Relaxed structures: Ta2CN

The C and N atoms of Ta2CN were arranged in different patterns on the sites that they share. All patterns used one cell of 16 atoms with 8 of these sites, and the atoms and the lattice relaxed.

Ta2CN (Pmmm), P4/mmm order, relaxed in PBE (VASP):
{"group": "Pmmm", "cell": {"a": 3.136, "b": 3.151, "c": 4.456}, "sites": [["C", "1a", 0, 0, 0], ["N", "1h", 0.5, 0.5, 0.5], ["Ta", "1c", 0, 0, 0.5], ["Ta", "1f", 0.5, 0.5, 0]]}

Ta2CN (Pmma), relaxed in PBE (VASP):
{"group": "Pmma", "cell": {"a": 6.3, "b": 3.148, "c": 8.944}, "sites": [["C", "2c", 0, 0, 0.5], ["C", "2f", 0.25, 0.5, 0.7479], ["N", "2a", 0, 0, 0], ["N", "2f", 0.25, 0.5, 0.2447], ["Ta", "2f", 0.25, 0.5, 0.508], ["Ta", "2f", 0.25, 0.5, 0.9894], ["Ta", "4i", 0.0126, 0, 0.746]]}

Ta2CN (Pmmn), relaxed in PBE (VASP):
{"group": "Pmmn", "origin": 2, "cell": {"a": 3.136, "b": 3.144, "c": 8.954}, "sites": [["C", "2b", 0.25, 0.75, 0.6253], ["N", "2b", 0.25, 0.75, 0.1246], ["Ta", "2b", 0.25, 0.75, 0.3786], ["Ta", "2b", 0.25, 0.75, 0.8695]]}
